Trigonal Fe2Pd7 from first principles

This crystal was modelled from Fe2Ni7 (P-31m) by replacing Ni by Pd.

VASP relaxed the cell in PBEsol, with PBE PAW potentials (Fe, Pd), a 450 eV cutoff, Gaussian smearing of 0.1 eV. That geometry also served for r2SCAN (Quantum ESPRESSO). A copy was also relaxed with the machine-learned potential MACE-MPA-0.

Computing times, on virtual CPUs of a shared AMD EPYC server
Method | k-points | One run
PBEsol (VASP) | 8×8×5 | not given
r2SCAN (Quantum ESPRESSO) | 8×8×5 | 8 min on 16 CPUs
OFR2 (VASP) | 8×8×5 | not given
MACE-MPA-0 | n/a | under 1 s on 1 CPU
PBEsol+DMFT (w2dynamics) | 10×10×6 | not given
One run is the wall time to compute the 9-atom cell from scratch, at fixed geometry with those k-points, plus any analysis of its bands, orbitals and charges, which differs between methods. DMFT's k-points and times are for primitive cells, which can have fewer atoms, and one run covers its bands and all the iterations of its loop.

The density of states is a broadened average over interpolated bands, and can be 20% or more from the value at the Fermi level itself. Bulk Fe2Pd7 was computed with parallel spins. At its relaxed geometry under PBEsol, one antiparallel start ends about 160 meV per magnetic atom higher, and no other order was tried.

Trigonal, P-31m (No. 162), with a = 4.716 Å, c = 6.563 Å
Fe 2c (1/3, 2/3, 0)
Pd 1a (0, 0, 0), 6k (0, 0.3397, 0.324)

Formation energy (eV/atom): PBEsol gives −0.054, MACE-MPA-0 gives −0.063
Spin moment per atom (μB): PBEsol gives 0.96, r2SCAN gives 1.00
Volume per atom (Å³): PBEsol gives 14.05, MACE-MPA-0 gives 14.88
Bulk modulus (GPa): MACE-MPA-0 gives 161
Density of states at E_F (states/eV per atom): PBEsol gives 0.86, r2SCAN gives 0.64

It has no band gap in PBEsol, and the states at the Fermi level are mainly Pd d and Fe d. Dynamical mean-field theory (PBEsol+DMFT in w2dynamics; U = 6.6 eV and J = 0.82 eV on Fe d; U = 5.1 eV and J = 0.7 eV on Pd d) describes the paramagnet at 600 K. Such results depend on U and J. The paramagnet is a metal whose carriers scatter strongly off the large moments of Fe, so no mass enhancement is given. It has unscreened d moments of up to 3.0 μB.

At 0 K, MACE-MPA-0 finds no imaginary vibration in a supercell of 72 atoms.